Relaxed structures: Ir5Co4

One point defect at a time was put into Ir5Co4: C interstitial; N interstitial. The perfect cell has 27 atoms. Its lattice was held, and the atoms relaxed.

A neutral C interstitial in Ir5Co4 (I4/mmm), 27-atom cell, spin-polarized, not the ground state, relaxed in r2SCAN:
{"group": "Imm2", "cell": {"a": 7.847, "b": 11.338, "c": 7.847}, "sites": [["C", "2b", 0, 0.5, 0.3513], ["Co", "2a", 0, 0, 0.355], ["Co", "2a", 0, 0, 0.6689], ["Co", "4c", 0.1686, 0.5, 0.5177], ["Co", "4d", 0, 0.3282, 0.3546], ["Co", "4d", 0, 0.332, 0.6737], ["Co", "8e", 0.1587, 0.1679, 0.5119], ["Ir", "2a", 0, 0, 0.0107], ["Ir", "4c", 0.1682, 0.5, 0.8418], ["Ir", "4c", 0.1799, 0.5, 0.1719], ["Ir", "4d", 0, 0.3329, 0.0088], ["Ir", "8e", 0.1666, 0.1692, 0.8427], ["Ir", "8e", 0.1681, 0.167, 0.18]]}

A neutral C interstitial in Ir5Co4 (I4/mmm), 27-atom cell, spin-polarized, not the ground state, relaxed in PBEsol:
{"group": "Imm2", "cell": {"a": 7.791, "b": 11.179, "c": 7.791}, "sites": [["C", "2b", 0, 0.5, 0.3569], ["Co", "2a", 0, 0, 0.3483], ["Co", "2a", 0, 0, 0.6774], ["Co", "4c", 0.1731, 0.5, 0.5176], ["Co", "4d", 0, 0.3275, 0.3505], ["Co", "4d", 0, 0.3305, 0.6776], ["Co", "8e", 0.1615, 0.1675, 0.5111], ["Ir", "2a", 0, 0, 0.0113], ["Ir", "4c", 0.1684, 0.5, 0.8408], ["Ir", "4c", 0.1808, 0.5, 0.1711], ["Ir", "4d", 0, 0.3339, 0.0091], ["Ir", "8e", 0.1664, 0.1689, 0.8422], ["Ir", "8e", 0.1681, 0.1677, 0.1803]]}

A neutral N interstitial in Ir5Co4 (I4/mmm), 27-atom cell, spin-polarized, not the ground state, relaxed in r2SCAN:
{"group": "Imm2", "cell": {"a": 7.847, "b": 11.338, "c": 7.847}, "sites": [["Co", "2a", 0, 0, 0.3531], ["Co", "2a", 0, 0, 0.6663], ["Co", "4c", 0.1691, 0.5, 0.5192], ["Co", "4d", 0, 0.3287, 0.3547], ["Co", "4d", 0, 0.3317, 0.6741], ["Co", "8e", 0.1582, 0.1678, 0.5119], ["Ir", "2a", 0, 0, 0.0093], ["Ir", "4c", 0.1681, 0.5, 0.8426], ["Ir", "4c", 0.1803, 0.5, 0.1701], ["Ir", "4d", 0, 0.3325, 0.0092], ["Ir", "8e", 0.167, 0.1693, 0.8425], ["Ir", "8e", 0.1679, 0.1669, 0.1802], ["N", "2b", 0, 0.5, 0.3545]]}

A neutral N interstitial in Ir5Co4 (I4/mmm), 27-atom cell, spin-polarized, not the ground state, relaxed in PBEsol:
{"group": "Imm2", "cell": {"a": 7.791, "b": 11.179, "c": 7.791}, "sites": [["Co", "2a", 0, 0, 0.3472], ["Co", "2a", 0, 0, 0.6747], ["Co", "4c", 0.1725, 0.5, 0.5175], ["Co", "4d", 0, 0.3292, 0.3506], ["Co", "4d", 0, 0.33, 0.6779], ["Co", "8e", 0.1608, 0.1672, 0.5109], ["Ir", "2a", 0, 0, 0.0112], ["Ir", "4c", 0.169, 0.5, 0.8415], ["Ir", "4c", 0.1812, 0.5, 0.1705], ["Ir", "4d", 0, 0.3339, 0.009], ["Ir", "8e", 0.1661, 0.1691, 0.842], ["Ir", "8e", 0.168, 0.1676, 0.1803], ["N", "2b", 0, 0.5, 0.361]]}
